Magnetic moments of PrMn3NiC (P6/mmm)

The starting structure is that of HoNi4B (P6/mmm), with Ho replaced by Pr, the Ni on one of its sites replaced by Mn, and B replaced by C.

VASP relaxed the atoms and the lattice in PBE, with PBE PAW potentials (C, Mn_pv, Ni_pv, Pr_3), a 520 eV cutoff, Gaussian smearing of 0.1 eV and 6×6×4 k-points along the computed cell's own vectors. The spins are collinear and spin–orbit coupling is left out, so no moment has an orbital part. An atom's moment is the part within a sphere round it, so the atoms' moments needn't add up to the cell's. In a test, such moments on V to Ni lay typically 0.2 to 0.4 μB from measured ordered moments. In a test, a search of spin orders like the one below ended with antiparallel spins for three in four known antiferromagnets, and with parallel ones for seven in eight ferromagnets.

Computing times, on virtual CPUs of a shared Intel Xeon server
Method | k-points | Work | Runs | Total CPU time
PBE (VASP) | 6×6×4 | 1 cell of 12 atoms, relaxed | 7 | 7.9 h
A total includes any relaxation, mostly from another method's geometry, and further runs for band edges, spin states, other properties or references, whose cells and meshes can differ.

The 4f electrons of Pr are frozen in the core, as in Pr³⁺, so no computed moment includes theirs. By Hund's rules the free ion has 3.2 μB, from spin and orbit together, and a crystal's field can lower that. The PBE formation energy is against the pure elements, each relaxed by the same method, and has no fitted corrections. In a test on known compounds, such values lay typically 0.05 eV per atom from measured enthalpies, and over 0.18 in one case of ten. It doesn't show whether the crystal is stable against other compounds.

The crystal is hexagonal (P6/mmm). Its 12-atom cell in POSCAR format:
PrMn3NiC
1.0
5.2163 0 0
-2.6082 4.5175 0
0 0 6.9165
C Mn Ni Pr
2 6 2 2
Direct
0.3333 0.6667 0
0.6667 0.3333 0
0 0.5 0.2003
0.5 0 0.7997
0.5 0.5 0.7997
0 0.5 0.7997
0.5 0 0.2003
0.5 0.5 0.2003
0.3333 0.6667 0.5
0.6667 0.3333 0.5
0 0 0.5
0 0 0

Spin moments in μB, without the 4f electrons of Pr, in the same order of atoms:
PBE: −0.12 −0.12 2.22 2.22 2.22 2.22 2.22 2.22 0.51 0.51 −0.13 −0.12

Property | Method and value
Net spin moment of the 12-atom cell, without the 4f electrons of Pr | PBE gives 13.95 μB
Formation energy | PBE gives −0.013 eV/atom
Volume | PBE gives 13.58 Å³ per atom

In PBE the state given has parallel spins, and no gap or one of under 0.1 eV. Its spins started with sizes of 4 μB on Mn and 1.5 μB on Ni. The crystal was first relaxed from a start with parallel spins, and two other patterns of signs were then tried at that geometry. The first state is the one given. The nearest other had antiparallel spins that cancel, and lay 35 meV per atom of Mn or Ni above it. An order that wasn't tried may lie lower. The relaxation kept the symmetry of the atoms and their starting spins. Any distortions of under 0.02 Å were then averaged out.